Relaxed structures: PtPdNi2Si2

In PtPdNi2Si2, every Pt atom was replaced by Ge or Ru. Each began in the structure of PtPdNi2Si2, and the atoms and the lattice relaxed within its symmetry.

PtPdNi2Si2 (P4mm), relaxed in WC (GPAW):
{"group": "P4mm", "cell": {"a": 3.537, "c": 6.042}, "sites": [["Ni", "2c", 0, 0.5, 0.9998], ["Pd", "1a", 0, 0, 0.3644], ["Pt", "1b", 0.5, 0.5, 0.636], ["Si", "1a", 0, 0, 0.7554], ["Si", "1b", 0.5, 0.5, 0.2425]]}

PtPdNi2Si2 (P4mm), relaxed in rMS-RPBEl (VASP):
{"group": "P4mm", "cell": {"a": 3.531, "c": 6.046}, "sites": [["Ni", "2c", 0, 0.5, 0.9993], ["Pd", "1a", 0, 0, 0.3643], ["Pt", "1b", 0.5, 0.5, 0.6373], ["Si", "1a", 0, 0, 0.754], ["Si", "1b", 0.5, 0.5, 0.2437]]}

PtPdNi2Si2 (P4mm), relaxed in SCAN (VASP):
{"group": "P4mm", "cell": {"a": 3.513, "c": 5.993}, "sites": [["Ni", "2c", 0, 0.5, 0.9994], ["Pd", "1a", 0, 0, 0.3646], ["Pt", "1b", 0.5, 0.5, 0.6372], ["Si", "1a", 0, 0, 0.7543], ["Si", "1b", 0.5, 0.5, 0.243]]}

GePdNi2Si2 (P4mm), relaxed in PBEsol (our DFT code):
{"group": "P4mm", "cell": {"a": 3.767, "c": 5.601}, "sites": [["Ge", "1b", 0.5, 0.5, 0.6988], ["Ni", "2c", 0, 0.5, 0.9869], ["Pd", "1a", 0, 0, 0.3185], ["Si", "1a", 0, 0, 0.7426], ["Si", "1b", 0.5, 0.5, 0.2642]]}

GePdNi2Si2 (P4mm), relaxed in WC (GPAW):
{"group": "P4mm", "cell": {"a": 3.784, "c": 5.61}, "sites": [["Ge", "1b", 0.5, 0.5, 0.6988], ["Ni", "2c", 0, 0.5, 0.987], ["Pd", "1a", 0, 0, 0.3186], ["Si", "1a", 0, 0, 0.743], ["Si", "1b", 0.5, 0.5, 0.2634]]}

GePdNi2Si2 (P4mm), relaxed in rMS-RPBEl (VASP):
{"group": "P4mm", "cell": {"a": 3.782, "c": 5.612}, "sites": [["Ge", "1b", 0.5, 0.5, 0.6994], ["Ni", "2c", 0, 0.5, 0.9868], ["Pd", "1a", 0, 0, 0.3175], ["Si", "1a", 0, 0, 0.7419], ["Si", "1b", 0.5, 0.5, 0.2655]]}

GePdNi2Si2 (P4mm), relaxed in SCAN (VASP):
{"group": "P4mm", "cell": {"a": 3.78, "c": 5.55}, "sites": [["Ge", "1b", 0.5, 0.5, 0.701], ["Ni", "2c", 0, 0.5, 0.9857], ["Pd", "1a", 0, 0, 0.318], ["Si", "1a", 0, 0, 0.7441], ["Si", "1b", 0.5, 0.5, 0.2634]]}

GePdNi2Si2 (P4mm), relaxed in HSE06 (our DFT code):
{"group": "P4mm", "cell": {"a": 3.785, "c": 5.582}, "sites": [["Ge", "1b", 0.5, 0.5, 0.7003], ["Ni", "2c", 0, 0.5, 0.984], ["Pd", "1a", 0, 0, 0.3191], ["Si", "1a", 0, 0, 0.7458], ["Si", "1b", 0.5, 0.5, 0.2648]]}

RuPdNi2Si2 (P4mm), relaxed in PBEsol (our DFT code):
{"group": "P4mm", "cell": {"a": 3.46, "c": 6.081}, "sites": [["Ni", "2c", 0, 0.5, 0.9993], ["Pd", "1a", 0, 0, 0.3588], ["Ru", "1b", 0.5, 0.5, 0.6394], ["Si", "1a", 0, 0, 0.7515], ["Si", "1b", 0.5, 0.5, 0.2497]]}

RuPdNi2Si2 (P4mm), relaxed in WC (GPAW):
{"group": "P4mm", "cell": {"a": 3.472, "c": 6.099}, "sites": [["Ni", "2c", 0, 0.5, 0.9992], ["Pd", "1a", 0, 0, 0.359], ["Ru", "1b", 0.5, 0.5, 0.6393], ["Si", "1a", 0, 0, 0.7514], ["Si", "1b", 0.5, 0.5, 0.2498]]}

RuPdNi2Si2 (P4mm), relaxed in rMS-RPBEl (VASP):
{"group": "P4mm", "cell": {"a": 3.465, "c": 6.122}, "sites": [["Ni", "2c", 0, 0.5, 0.999], ["Pd", "1a", 0, 0, 0.3592], ["Ru", "1b", 0.5, 0.5, 0.6397], ["Si", "1a", 0, 0, 0.7512], ["Si", "1b", 0.5, 0.5, 0.2499]]}

RuPdNi2Si2 (P4mm), relaxed in SCAN (VASP):
{"group": "P4mm", "cell": {"a": 3.451, "c": 6.066}, "sites": [["Ni", "2c", 0, 0.5, 0.9989], ["Pd", "1a", 0, 0, 0.3598], ["Ru", "1b", 0.5, 0.5, 0.6395], ["Si", "1a", 0, 0, 0.7525], ["Si", "1b", 0.5, 0.5, 0.2484]]}

RuPdNi2Si2 (P4mm), relaxed in HSE06 (our DFT code):
{"group": "P4mm", "cell": {"a": 3.444, "c": 6.123}, "sites": [["Ni", "2c", 0, 0.5, 0.9998], ["Pd", "1a", 0, 0, 0.3606], ["Ru", "1b", 0.5, 0.5, 0.6359], ["Si", "1a", 0, 0, 0.7549], ["Si", "1b", 0.5, 0.5, 0.247]]}

GePdNi2Si2 (P4mm), held on the lattice of PtPdNi2Si2, relaxed in r2SCAN (our DFT code):
{"group": "P4mm", "cell": {"a": 3.542, "c": 6.022}, "sites": [["Ge", "1b", 0.5, 0.5, 0.6793], ["Ni", "2c", 0, 0.5, 0.9928], ["Pd", "1a", 0, 0, 0.3373], ["Si", "1a", 0, 0, 0.7433], ["Si", "1b", 0.5, 0.5, 0.2525]]}

GePdNi2Si2 (P4mm), held on the lattice of PtPdNi2Si2, relaxed in PBEsol (our DFT code):
{"group": "P4mm", "cell": {"a": 3.525, "c": 6.021}, "sites": [["Ge", "1b", 0.5, 0.5, 0.6757], ["Ni", "2c", 0, 0.5, 0.9939], ["Pd", "1a", 0, 0, 0.3391], ["Si", "1a", 0, 0, 0.7437], ["Si", "1b", 0.5, 0.5, 0.2515]]}

GePdNi2Si2 (P4mm), held on the lattice of PtPdNi2Si2, relaxed in WC (GPAW):
{"group": "P4mm", "cell": {"a": 3.537, "c": 6.042}, "sites": [["Ge", "1b", 0.5, 0.5, 0.6744], ["Ni", "2c", 0, 0.5, 0.9943], ["Pd", "1a", 0, 0, 0.3399], ["Si", "1a", 0, 0, 0.7445], ["Si", "1b", 0.5, 0.5, 0.2506]]}

GePdNi2Si2 (P4mm), held on the lattice of PtPdNi2Si2, relaxed in rMS-RPBEl (VASP):
{"group": "P4mm", "cell": {"a": 3.531, "c": 6.046}, "sites": [["Ge", "1b", 0.5, 0.5, 0.6764], ["Ni", "2c", 0, 0.5, 0.9936], ["Pd", "1a", 0, 0, 0.3393], ["Si", "1a", 0, 0, 0.743], ["Si", "1b", 0.5, 0.5, 0.2521]]}

GePdNi2Si2 (P4mm), held on the lattice of PtPdNi2Si2, relaxed in SCAN (VASP):
{"group": "P4mm", "cell": {"a": 3.513, "c": 5.995}, "sites": [["Ge", "1b", 0.5, 0.5, 0.6765], ["Ni", "2c", 0, 0.5, 0.9929], ["Pd", "1a", 0, 0, 0.3405], ["Si", "1a", 0, 0, 0.7447], ["Si", "1b", 0.5, 0.5, 0.2503]]}

GePdNi2Si2 (P4mm), held on the lattice of PtPdNi2Si2, relaxed in HSE06 (our DFT code):
{"group": "P4mm", "cell": {"a": 3.529, "c": 6.013}, "sites": [["Ge", "1b", 0.5, 0.5, 0.6762], ["Ni", "2c", 0, 0.5, 0.9919], ["Pd", "1a", 0, 0, 0.3408], ["Si", "1a", 0, 0, 0.7455], ["Si", "1b", 0.5, 0.5, 0.2516]]}
